Computed properties of ZrNbO2 (P-6)

This crystal was derived from TiWO2 (P-6; itself made from TaN by substitution) by replacing Ti by Zr, then replacing W by Nb.

We optimised the atoms and lattice with plane-wave PBE in VASP, keeping the symmetry.

Computing times, on virtual CPUs of a shared server
Method | k-points | One run
PBE (VASP) | 7×7×5 | 2.9 min on 2 CPUs
One run is the wall time to compute the 12-atom cell from scratch, at fixed geometry with those k-points, plus any analysis of its bands, orbitals and charges, which differs between methods.

The density of states is a broadened average over interpolated bands, and can be 20% or more from the value at the Fermi level itself.

{"space_group": "P-6 (No. 174)", "abc_angstrom": [5.1, 5.1, 6.61], "angles": [90, 90, 120], "sites": [["O", "6l", 0.004, 0.4161, 0.2516], ["Zr", "2g", 0, 0, 0.2535], ["Zr", "1e", 0.6667, 0.3333, 0], ["Nb", "1c", 0.3333, 0.6667, 0], ["Nb", "1d", 0.3333, 0.6667, 0.5], ["Nb", "1f", 0.6667, 0.3333, 0.5]]}

Method | Formation energy (eV/atom) | Volume per atom (Å³) | Density of states within 0.4 eV of E_F (states/eV per atom)
PBE | −2.123 | 12.41 | 0.50

It has no band gap in PBE, and the states at the Fermi level are mainly Nb d and Zr d. The machine-learned potential CHGNet 0.3.0 has no result, as it relaxes the parent to another structure.